Relaxed structures: Sc5Ga2N7

Films of Sc5Ga2N7 were cut with (001) or (100) faces. Each has the bulk's composition, and bare surfaces. Indices refer to the conventional cell of the ordered crystal (C2/m). On the cubic axes of the simpler crystal in which Sc and Ga aren't told apart, (001) is of the type {210} and (100) is of the type {310}. The in-plane lattice was held at the bulk's, and all atoms relaxed.

Sc5Ga2N7 (C2/m), relaxed in HSE06:
{"group": "C2/m", "cell": {"a": 9.931, "b": 4.444, "c": 6.918, "beta": 97.31}, "sites": [["Ga", "4i", 0.2176, 0, 0.6422], ["N", "2c", 0, 0, 0.5], ["N", "4i", 0.0708, 0.5, 0.2134], ["N", "4i", 0.1453, 0, 0.9235], ["N", "4i", 0.2173, 0.5, 0.6325], ["Sc", "2d", 0, 0.5, 0.5], ["Sc", "4i", 0.0722, 0, 0.2193], ["Sc", "4i", 0.1439, 0.5, 0.9249]]}

Sc5Ga2N7 (C2/m), relaxed in r2SCAN+SOC:
{"group": "C2/m", "cell": {"a": 9.959, "b": 4.454, "c": 6.929, "beta": 97.22}, "sites": [["Ga", "4i", 0.2176, 0, 0.6424], ["N", "2c", 0, 0, 0.5], ["N", "4i", 0.0706, 0.5, 0.2131], ["N", "4i", 0.1454, 0, 0.9233], ["N", "4i", 0.2174, 0.5, 0.632], ["Sc", "2d", 0, 0.5, 0.5], ["Sc", "4i", 0.0722, 0, 0.2191], ["Sc", "4i", 0.1438, 0.5, 0.9246]]}

The (001) surface of Sc5Ga2N7 (C2/m), 13.7 Å film, relaxed in HSE06:
28
Lattice="5.4392 -0.0039 0 -1.812 4.0571 0 0 0 25.6662" pbc="T T F"
Sc 3.307 1.477 6.587
N 2.343 3.48 6.567
N -0.471 2.223 7.442
Sc 0.413 0.184 7.552
Ga 1.25 2.992 8.185
N 2.312 1.033 8.359
Sc 4.162 1.859 9.45
N 3.401 3.952 9.482
Ga 1.479 0.661 10.336
N 0.609 2.705 10.261
N 3.267 1.459 11.347
Sc 2.354 3.485 11.318
Sc -0.315 2.292 12.332
N 0.586 0.262 12.36
Sc 2.356 1.052 13.335
N 1.455 3.083 13.306
N 4.214 1.882 14.319
Sc 3.314 3.913 14.348
Ga 0.562 2.684 15.33
N 1.431 0.639 15.405
Sc 3.318 1.482 16.217
N 2.268 3.446 16.184
N -0.271 2.312 17.307
Ga 0.791 0.353 17.481
Sc 1.628 3.16 18.115
N 2.511 1.122 18.224
Sc 4.174 1.864 19.079
N 3.325 3.918 19.099

The (001) surface of Sc5Ga2N7 (C2/m), 13.7 Å film, relaxed in PBEsol:
28
Lattice="5.4285 0 0 -1.8056 4.0427 0 0 0 25.6662" pbc="T T F"
Sc 3.281 1.465 6.603
N 2.332 3.466 6.582
N -0.486 2.207 7.454
Sc 0.403 0.18 7.559
Ga 1.244 2.98 8.204
N 2.301 1.028 8.381
Sc 4.14 1.849 9.456
N 3.383 3.936 9.487
Ga 1.471 0.657 10.347
N 0.604 2.694 10.271
Sc 2.348 3.473 11.33
N 3.271 1.461 11.359
Sc -0.317 2.283 12.324
N 0.581 0.26 12.37
Sc 2.356 1.052 13.342
N 1.458 3.076 13.296
N 4.196 1.874 14.307
Sc 3.314 3.905 14.336
Ga 0.568 2.678 15.319
N 1.436 0.641 15.395
Sc 3.328 1.486 16.21
N 2.279 3.442 16.179
N -0.262 2.308 17.285
Ga 0.796 0.355 17.463
Sc 1.637 3.155 18.107
N 2.525 1.128 18.212
Sc 4.187 1.87 19.064
N 3.33 3.912 19.084

The (001) surface of Sc5Ga2N7 (C2/m), 13.7 Å film, relaxed in r2SCAN:
28
Lattice="5.4525 -0.003 0 -1.8158 4.0655 0 0 0 25.6662" pbc="T T F"
Sc 3.299 1.474 6.577
N 2.335 3.481 6.566
N -0.481 2.223 7.43
Sc 0.404 0.181 7.538
Ga 1.239 2.991 8.175
N 2.312 1.032 8.359
Sc 4.165 1.86 9.443
N 3.411 3.962 9.477
Ga 1.481 0.662 10.328
N 0.61 2.711 10.252
N 3.275 1.463 11.346
Sc 2.358 3.491 11.317
Sc -0.317 2.297 12.328
N 0.587 0.262 12.361
Sc 2.363 1.055 13.338
N 1.459 3.09 13.305
N 4.224 1.887 14.32
Sc 3.325 3.923 14.349
Ga 0.565 2.691 15.338
N 1.436 0.642 15.414
Sc 3.334 1.489 16.223
N 2.272 3.453 16.189
N -0.265 2.32 17.307
Ga 0.808 0.361 17.491
Sc 1.642 3.172 18.128
N 2.528 1.129 18.237
Sc 4.2 1.876 19.089
N 3.348 3.934 19.1

The (001) surface of Sc5Ga2N7 (C2/m), 13.7 Å film, relaxed in r2SCAN+SOC:
28
Lattice="5.4541 -0.0028 0 -1.8162 4.0664 0 0 0 25.6662" pbc="T T F"
Sc 3.299 1.474 6.579
N 2.335 3.482 6.568
N -0.482 2.223 7.43
Sc 0.403 0.18 7.539
Ga 1.238 2.992 8.176
N 2.311 1.032 8.36
Sc 4.166 1.861 9.444
N 3.413 3.963 9.478
Ga 1.482 0.662 10.328
N 0.611 2.711 10.252
N 3.276 1.463 11.347
Sc 2.359 3.492 11.317
Sc -0.316 2.297 12.328
N 0.587 0.262 12.361
Sc 2.364 1.056 13.338
N 1.46 3.091 13.305
N 4.225 1.887 14.319
Sc 3.327 3.925 14.349
Ga 0.565 2.691 15.338
N 1.437 0.642 15.414
Sc 3.335 1.49 16.222
N 2.273 3.454 16.188
N -0.264 2.321 17.306
Ga 0.81 0.362 17.491
Sc 1.644 3.173 18.127
N 2.53 1.13 18.236
Sc 4.202 1.877 19.087
N 3.35 3.935 19.099

The (100) surface of Sc5Ga2N7 (C2/m), 9.8 Å film, relaxed in HSE06:
28
Lattice="4.4433 0 0 0 6.9146 0 0 0 22.1903" pbc="T T F"
N 0 1.406 6.047
Ga 2.222 1.315 6.253
Sc 0 6.5 7.074
N 2.222 6.476 7.101
Sc 0 2.541 7.764
N 2.222 2.506 7.808
N 0 4.628 8.079
Sc 2.222 4.628 8.081
N 0 0.688 9.049
Sc 2.222 0.745 9.089
Sc 0 5.336 10.099
N 2.222 5.367 10.122
Ga 0 1.484 10.926
N 2.222 1.605 11.038
N 0 3.436 11.152
Ga 2.222 3.558 11.265
N 0 6.589 12.068
Sc 2.222 6.62 12.091
Sc 0 4.296 13.101
N 2.222 4.354 13.141
Sc 0 0.414 14.11
N 2.222 0.414 14.111
N 0 2.536 14.382
Sc 2.222 2.5 14.427
N 0 5.48 15.09
Sc 2.222 5.456 15.116
Ga 0 3.727 15.937
N 2.222 3.635 16.143

The (100) surface of Sc5Ga2N7 (C2/m), 9.8 Å film, relaxed in PBEsol (doubtful: this method may have relaxed the cell to another structure than the given one):
28
Lattice="4.4276 0 0 0 6.8994 0 0 0 22.1903" pbc="T T F"
N 0 1.785 6.377
Ga 2.214 1.668 6.527
N 2.214 6.729 7.187
Sc 0 6.763 7.168
N 0 4.822 8.041
Sc 2.214 4.815 8.016
Sc 0 2.739 8.236
N 2.214 2.679 8.223
N 0 0.707 9.228
Sc 2.214 0.783 9.266
Sc 0 5.458 10.051
N 2.214 5.476 10.067
N 0 3.428 10.892
Ga 0 1.45 11.134
Ga 2.214 3.581 11.057
N 2.214 1.603 11.298
N 0 6.454 12.123
Sc 2.214 6.472 12.139
Sc 0 4.248 12.924
N 2.214 4.324 12.962
Sc 2.214 2.292 13.954
N 0 2.351 13.967
N 2.214 0.208 14.149
Sc 0 0.215 14.174
N 0 5.201 15.003
Sc 2.214 5.166 15.022
Ga 0 3.362 15.663
N 2.214 3.245 15.813

The (100) surface of Sc5Ga2N7 (C2/m), 9.8 Å film, relaxed in r2SCAN:
28
Lattice="4.4526 0 0 0 6.9263 0 0 0 22.1903" pbc="T T F"
N 0 1.47 6.087
Ga 2.226 1.371 6.281
Sc 0 6.543 7.067
N 2.226 6.523 7.095
Sc 0 2.567 7.831
N 2.226 2.526 7.867
N 0 4.664 8.066
Sc 2.226 4.661 8.062
N 0 0.678 9.075
Sc 2.226 0.742 9.114
Sc 0 5.362 10.084
N 2.226 5.392 10.108
Ga 0 1.477 10.952
N 2.226 1.61 11.074
N 0 3.44 11.117
Ga 2.226 3.573 11.239
N 0 6.584 12.082
Sc 2.226 6.614 12.106
Sc 0 4.308 13.076
N 2.226 4.372 13.115
Sc 0 0.389 14.128
N 2.226 0.387 14.125
N 0 2.524 14.323
Sc 2.226 2.483 14.359
Sc 2.226 5.433 15.123
N 0 5.453 15.095
Ga 0 3.679 15.91
N 2.226 3.581 16.103

The (100) surface of Sc5Ga2N7 (C2/m), 9.8 Å film, relaxed in r2SCAN+SOC:
28
Lattice="4.4535 0 0 0 6.9281 0 0 0 22.1903" pbc="T T F"
N 0 1.455 6.079
Ga 2.227 1.358 6.273
Sc 0 6.535 7.067
N 2.227 6.515 7.096
Sc 0 2.561 7.818
N 2.227 2.52 7.855
N 0 4.657 8.069
Sc 2.227 4.655 8.066
N 0 0.678 9.069
Sc 2.227 0.741 9.109
Sc 0 5.359 10.087
N 2.227 5.39 10.111
Ga 0 1.478 10.946
N 2.227 1.612 11.066
N 0 3.439 11.125
Ga 2.227 3.573 11.244
N 0 6.59 12.08
Sc 2.227 6.621 12.104
Sc 0 4.311 13.082
N 2.227 4.374 13.121
Sc 0 0.397 14.125
N 2.227 0.395 14.121
N 0 2.531 14.336
Sc 2.227 2.49 14.372
Sc 2.227 5.444 15.123
N 0 5.464 15.095
Ga 0 3.694 15.917
N 2.227 3.596 16.111
